Relaxed structures: Ca2Pd2Ge

Films of Ca2Pd2Ge were cut with (010) or (100) faces. Each has the bulk's composition, and bare surfaces. Indices refer to the conventional cell of the ordered crystal (C2/c). The in-plane lattice was held at the bulk's, and all atoms relaxed.

Ca2Pd2Ge (C2/c), relaxed in r2SCAN:
{"group": "C2/c", "cell": {"a": 9.709, "b": 5.618, "c": 7.954, "beta": 102.47}, "sites": [["Ca", "8f", 0.1518, 0.1332, 0.1527], ["Ge", "4e", 0, 0.3692, 0.75], ["Pd", "8f", 0.1254, 0.3691, 0.4999]]}

Ca2Pd2Ge (C2/c), relaxed in PBEsol:
{"group": "C2/c", "cell": {"a": 9.615, "b": 5.595, "c": 7.886, "beta": 102.47}, "sites": [["Ca", "8f", 0.1517, 0.1328, 0.1523], ["Ge", "4e", 0, 0.3698, 0.75], ["Pd", "8f", 0.1259, 0.3687, 0.5003]]}

The (010) surface of Ca2Pd2Ge (C2/c), 11.2 Å film, relaxed in r2SCAN:
40
Lattice="7.9551 -0.0009 0 -2.094 9.4802 0 0 0 22.879" pbc="T T F"
Ca 2.018 3.044 6.458
Ca -0.135 6.436 6.458
Pd -0.218 1.099 6.626
Pd 2.101 8.381 6.626
Ge 1.989 0 6.723
Ca 6.037 3.206 7.864
Ca 3.801 6.272 7.864
Ge 5.966 -0.001 8.016
Pd 3.758 1.249 8.052
Pd 6.081 8.23 8.052
Pd 3.198 3.639 9.2
Ge 0.942 4.74 9.234
Pd 6.641 5.839 9.2
Ca 0.884 1.433 9.319
Ca 1 8.047 9.319
Pd -0.782 3.538 10.737
Ge 4.919 4.739 10.697
Pd 2.665 5.941 10.737
Ca 4.866 1.438 10.809
Ca 4.973 8.041 10.809
Pd -0.265 1.202 12.142
Ca 2.043 3.301 12.07
Ca -0.159 6.179 12.07
Pd 2.149 8.278 12.142
Ge 1.989 0 12.182
Ge 5.966 -0.001 13.645
Ca 6.025 3.306 13.56
Ca 3.814 6.173 13.56
Pd 3.71 1.1 13.679
Pd -1.827 8.38 13.679
Pd 3.151 3.491 14.827
Pd -1.267 5.989 14.827
Ge 0.942 4.74 14.862
Ca 0.871 1.533 15.015
Ca 1.013 7.947 15.015
Ge 4.919 4.739 16.156
Pd 7.126 3.64 16.253
Pd 2.713 5.839 16.253
Ca 4.89 1.695 16.421
Ca 4.949 7.784 16.421

The (010) surface of Ca2Pd2Ge (C2/c), 11.2 Å film, relaxed in PBEsol:
40
Lattice="7.8856 -0.0004 0 -2.0752 9.3888 0 0 0 22.879" pbc="T T F"
Ca 2.006 3.032 6.496
Ca -0.138 6.357 6.496
Ge 1.971 0 6.724
Pd -0.21 1.114 6.654
Pd 2.078 8.274 6.654
Ca 5.984 3.184 7.897
Ca 3.769 6.205 7.897
Ge 5.914 0 8.023
Pd 3.724 1.239 8.054
Pd 6.029 8.15 8.054
Pd 3.172 3.593 9.22
Pd 6.582 5.795 9.22
Ca 0.881 1.419 9.328
Ge 0.934 4.694 9.252
Ca 0.987 7.97 9.328
Pd 7.111 3.5 10.744
Ge 4.877 4.694 10.713
Pd 2.642 5.889 10.744
Ca 4.821 1.423 10.806
Ca 4.932 7.965 10.806
Pd -0.263 1.194 12.135
Ca 2.027 3.271 12.073
Ca -0.159 6.118 12.073
Pd 2.131 8.194 12.135
Ge 1.971 0 12.166
Ge 5.914 0 13.627
Ca 5.967 3.275 13.551
Ca 3.786 6.113 13.551
Pd 3.676 1.101 13.659
Pd -1.809 8.288 13.659
Pd 3.124 3.455 14.825
Pd -1.256 5.933 14.825
Ge 0.934 4.694 14.856
Ca 0.864 1.51 14.982
Ca 1.004 7.878 14.982
Pd 7.058 3.58 16.224
Ge 4.877 4.694 16.154
Pd 2.695 5.808 16.224
Ca 4.842 1.662 16.383
Ca 4.911 7.726 16.383

The (100) surface of Ca2Pd2Ge (C2/c), 9.4 Å film, relaxed in r2SCAN:
20
Lattice="7.9551 0 0 0 5.6177 0 0 0 20.5437" pbc="T T F"
Ca 1.857 1.936 6.327
Ca 5.835 3.682 6.327
Pd 4.747 0.849 6.815
Pd 0.769 4.769 6.815
Ge 6.995 0.663 7.846
Ge 3.017 4.955 7.846
Pd 1.29 0.784 9.093
Pd 5.267 4.834 9.093
Ca 4.096 2.082 9.299
Ca 0.119 3.536 9.299
Ca 6.998 0.727 11.245
Ca 3.021 4.891 11.245
Pd 1.85 2.025 11.451
Pd 5.827 3.592 11.451
Ge 4.1 2.146 12.698
Ge 0.122 3.472 12.698
Pd 6.348 1.96 13.728
Pd 2.37 3.658 13.728
Ca 1.282 0.873 14.216
Ca 5.26 4.745 14.216

The (100) surface of Ca2Pd2Ge (C2/c), 9.4 Å film, relaxed in PBEsol:
20
Lattice="7.8856 0 0 0 5.5951 0 0 0 20.5437" pbc="T T F"
Ca 1.836 1.934 6.385
Ca 5.779 3.662 6.385
Pd 4.69 0.843 6.843
Pd 0.748 4.752 6.843
Ge 6.929 0.679 7.871
Ge 2.986 4.916 7.871
Pd 1.28 0.78 9.104
Pd 5.223 4.815 9.104
Ca 4.064 2.071 9.317
Ca 0.121 3.524 9.317
Ca 6.934 0.726 11.226
Ca 2.991 4.869 11.226
Pd 1.832 2.018 11.44
Pd 5.775 3.577 11.44
Ge 4.068 2.119 12.673
Ge 0.126 3.476 12.673
Pd 6.307 1.954 13.7
Pd 2.364 3.641 13.7
Ca 1.276 0.864 14.159
Ca 5.218 4.731 14.159
